Relaxed structures: LaCoAs

In LaCoAs, every As atom was replaced by Ge or Sb. Each began in the structure of LaCoAs, and the atoms and the lattice relaxed within its symmetry.

LaCoAs (I41md), relaxed in r2SCAN (our DFT code):
{"group": "I4_1md", "cell": {"a": 4.16, "c": 14.082}, "sites": [["As", "4a", 0, 0, 0.4174], ["Co", "4a", 0, 0, 0.5864], ["La", "4a", 0, 0, 0.9959]]}

LaCoAs (I41md), relaxed in LDA (VASP):
{"group": "I4_1md", "cell": {"a": 4.085, "c": 13.829}, "sites": [["As", "4a", 0, 0, 0.4174], ["Co", "4a", 0, 0, 0.5863], ["La", "4a", 0, 0, 0.9961]]}

LaCoAs (I41md), relaxed in OFR2 (VASP):
{"group": "I4_1md", "cell": {"a": 4.121, "c": 14.003}, "sites": [["As", "4a", 0, 0, 0.4174], ["Co", "4a", 0, 0, 0.5861], ["La", "4a", 0, 0, 0.9963]]}

LaCoAs (I41md), relaxed in r2SCAN+rVV10 (our DFT code):
{"group": "I4_1md", "cell": {"a": 4.144, "c": 14.035}, "sites": [["As", "4a", 0, 0, 0.4174], ["Co", "4a", 0, 0, 0.5863], ["La", "4a", 0, 0, 0.9961]]}

LaCoAs (I41md), relaxed in HSE06 (our DFT code):
{"group": "I4_1md", "cell": {"a": 4.069, "c": 14.552}, "sites": [["As", "4a", 0, 0, 0.4186], ["Co", "4a", 0, 0, 0.5803], ["La", "4a", 0, 0, 0.0009]]}

LaCoAs (I41md), relaxed in HISS (our DFT code):
{"group": "I4_1md", "cell": {"a": 4.072, "c": 14.574}, "sites": [["As", "4a", 0, 0, 0.419], ["Co", "4a", 0, 0, 0.5798], ["La", "4a", 0, 0, 0.001]]}

LaCoGe (I41md), relaxed in PBEsol (our DFT code):
{"group": "I4_1md", "cell": {"a": 4.224, "c": 13.578}, "sites": [["Co", "4a", 0, 0, 0.5897], ["Ge", "4a", 0, 0, 0.416], ["La", "4a", 0, 0, 0.9942]]}

LaCoGe (I41md), relaxed in r2SCAN+rVV10 (our DFT code):
{"group": "I4_1md", "cell": {"a": 4.261, "c": 13.638}, "sites": [["Co", "4a", 0, 0, 0.5901], ["Ge", "4a", 0, 0, 0.4162], ["La", "4a", 0, 0, 0.9936]]}

LaCoGe (I41md), relaxed in HISS (our DFT code) (doubtful: it relaxed to a cell whose proportions differ from the given one's by over 8%):
{"group": "I4_1md", "cell": {"a": 4.147, "c": 14.843}, "sites": [["Co", "4a", 0, 0, 0.575], ["Ge", "4a", 0, 0, 0.4197], ["La", "4a", 0, 0, 0.005]]}

LaCoSb (I41md), relaxed in PBEsol (our DFT code):
{"group": "I4_1md", "cell": {"a": 4.302, "c": 14.832}, "sites": [["Co", "4a", 0, 0, 0.5852], ["La", "4a", 0, 0, 0.9974], ["Sb", "4a", 0, 0, 0.4172]]}

LaCoSb (I41md), relaxed in LDA (VASP):
{"group": "I4_1md", "cell": {"a": 4.277, "c": 14.682}, "sites": [["Co", "4a", 0, 0, 0.5856], ["La", "4a", 0, 0, 0.9969], ["Sb", "4a", 0, 0, 0.4173]]}

LaCoSb (I41md), relaxed in OFR2 (VASP):
{"group": "I4_1md", "cell": {"a": 4.322, "c": 14.811}, "sites": [["Co", "4a", 0, 0, 0.5859], ["La", "4a", 0, 0, 0.9966], ["Sb", "4a", 0, 0, 0.4173]]}

LaCoSb (I41md), relaxed in r2SCAN+rVV10 (our DFT code):
{"group": "I4_1md", "cell": {"a": 4.35, "c": 14.854}, "sites": [["Co", "4a", 0, 0, 0.5862], ["La", "4a", 0, 0, 0.9964], ["Sb", "4a", 0, 0, 0.4173]]}

LaCoSb (I41md), relaxed in HSE06 (our DFT code) (doubtful: it relaxed to a cell whose proportions differ from the given one's by over 8%):
{"group": "I4_1md", "cell": {"a": 4.221, "c": 15.672}, "sites": [["Co", "4a", 0, 0, 0.5767], ["La", "4a", 0, 0, 0.0057], ["Sb", "4a", 0, 0, 0.4174]]}

LaCoSb (I41md), relaxed in HISS (our DFT code) (doubtful: it relaxed to a cell whose proportions differ from the given one's by over 8%):
{"group": "I4_1md", "cell": {"a": 4.24, "c": 15.635}, "sites": [["Co", "4a", 0, 0, 0.577], ["La", "4a", 0, 0, 0.0049], ["Sb", "4a", 0, 0, 0.4179]]}

LaCoSb (I41md), held on the lattice of LaCoAs, relaxed in r2SCAN (our DFT code):
{"group": "I4_1md", "cell": {"a": 4.16, "c": 14.08}, "sites": [["Co", "4a", 0, 0, 0.5865], ["La", "4a", 0, 0, 0.9962], ["Sb", "4a", 0, 0, 0.4171]]}

LaCoSb (I41md), held on the lattice of LaCoAs, relaxed in PBEsol (our DFT code):
{"group": "I4_1md", "cell": {"a": 4.111, "c": 13.946}, "sites": [["Co", "4a", 0, 0, 0.5861], ["La", "4a", 0, 0, 0.9966], ["Sb", "4a", 0, 0, 0.4171]]}

LaCoSb (I41md), held on the lattice of LaCoAs, relaxed in r2SCAN+rVV10 (our DFT code):
{"group": "I4_1md", "cell": {"a": 4.144, "c": 14.036}, "sites": [["Co", "4a", 0, 0, 0.5864], ["La", "4a", 0, 0, 0.9963], ["Sb", "4a", 0, 0, 0.4171]]}

LaCoSb (I41md), held on the lattice of LaCoAs, relaxed in HISS (our DFT code):
{"group": "I4_1md", "cell": {"a": 4.073, "c": 14.57}, "sites": [["Co", "4a", 0, 0, 0.5799], ["La", "4a", 0, 0, 0.0022], ["Sb", "4a", 0, 0, 0.4176]]}
